Relaxed structures: YTaO4

In YTaO4, every Y atom was replaced by Ti, La or Lu. Each began in the structure of YTaO4, and the atoms and the lattice relaxed within its symmetry.

TiTaO4 (P-4m2), spin-polarized, unstable to distortion according to a learned potential, relaxed in r2SCAN:
{"group": "P-4m2", "cell": {"a": 3.464, "c": 5.128}, "sites": [["O", "2g", 0, 0.5, 0.1757], ["O", "2g", 0, 0.5, 0.6914], ["Ta", "1a", 0, 0, 0], ["Ti", "1c", 0.5, 0.5, 0.5]]}

LuTaO4 (P-4m2), unstable to distortion according to a learned potential, relaxed in r2SCAN:
{"group": "P-4m2", "cell": {"a": 3.541, "c": 5.326}, "sites": [["Lu", "1c", 0.5, 0.5, 0.5], ["O", "2g", 0, 0.5, 0.1753], ["O", "2g", 0, 0.5, 0.7238], ["Ta", "1a", 0, 0, 0]]}

TiTaO4 (P-4m2), held on the lattice of YTaO4, spin-polarized, relaxed in r2SCAN:
{"group": "P-4m2", "cell": {"a": 3.563, "c": 5.383}, "sites": [["O", "2g", 0, 0.5, 0.1536], ["O", "2g", 0, 0.5, 0.6759], ["Ta", "1a", 0, 0, 0], ["Ti", "1c", 0.5, 0.5, 0.5]]}
